LiVI3 (P63/mmc)

LiVI3 was derived from CsVI3 (P63/mmc) by replacing Cs by Li.

We optimised the atoms and lattice with plane-wave HSE06 in our DFT code, keeping the symmetry. We then ran PBEsol+SOC (VASP) on the result. For comparison we relaxed it with r2SCAN (our DFT code) and the machine-learned potential MACE-MPA-0.

Computing times, on virtual CPUs of a shared AMD EPYC server
Method | k-points | One run
HSE06 (our DFT code) | 4×4×4 | 46 s on 8 CPUs
r2SCAN (our DFT code) | 4×4×4 | 43 s on 2 CPUs
PBEsol+SOC (VASP) | 4×4×4 | not given
r2SCAN (our DFT code, second run) | 4×4×4 | 55 s on 1 CPU
B3LYP (our DFT code) | 3×3×3 | 59 s on 4 CPUs
MACE-MPA-0 | n/a | under 1 s on 1 CPU
PBEsol+DMFT (w2dynamics) | 6×6×6 | not given
One run is the wall time to compute the 10-atom cell from scratch, at fixed geometry with those k-points, plus any analysis of its bands, orbitals and charges, which differs between methods. Semilocal runs correct the energies, forces and stresses of B3LYP (our DFT code) for a coarse k-mesh, and a single run's time leaves them out. DMFT's k-points and times are for primitive cells, which can have fewer atoms, and one run covers its bands and all the iterations of its loop.

A machine-learned potential finds that this structure, once disturbed, distorts and gains at least 197 meV per atom. The formation energy's elemental references include the I2 molecule. Bulk LiVI3 was computed with parallel spins. At its relaxed geometry under PBEsol, the lower of two antiparallel starts ends about 150 meV per magnetic atom lower, so the moment, gap and stability given are not the ground state's.

The crystal is hexagonal (P63/mmc). Its primitive cell in extended XYZ format, in Å:
10
Lattice="7.8777 0 0 -3.9389 6.8223 0 0 0 6.9427" pbc="T T T"
V 0 0 0
V 0 0 3.471
I 3.939 4.57 1.736
I 0 2.252 5.207
I -1.989 5.696 5.207
I 5.928 1.126 1.736
I 1.95 1.126 1.736
I 1.989 5.696 5.207
Li 0 4.548 1.736
Li 3.939 2.274 5.207

V has 6 I at 2.84 Å.

Property | HSE06 | r2SCAN | PBEsol+SOC | MACE-MPA-0
Band gap (eV) | 2.53 | 1.41 | 0.30 | n/a
Formation energy (eV/atom) | −1.037 | −0.942 | n/a | −0.631
Spin moment per atom (μB) | 0.60 | 0.60 | 0.60 | n/a
Volume per atom (Å³) | 37.31 | 37.26 | n/a | 38.53
Highest TO phonon at Γ (cm⁻¹) | 237 | 234 | n/a | 231

PBEsol in our DFT code disagrees on the volume per atom, giving 33.91 Å³. Dynamical mean-field theory (PBEsol+DMFT in w2dynamics; U = 5.8 eV and J = 0.64 eV on V d; a static U of 3 eV on I p) describes the paramagnet at 600 K. Such results depend on U and J, and a gap is typically 0.6 eV off. The paramagnet is an insulator, whose states are 86% V d just below the gap and 63% just above. It has a gap of about 2.3 eV and unscreened d moments of up to 3.0 μB.

At 0 K, HSE06 finds it unstable in this magnetic order.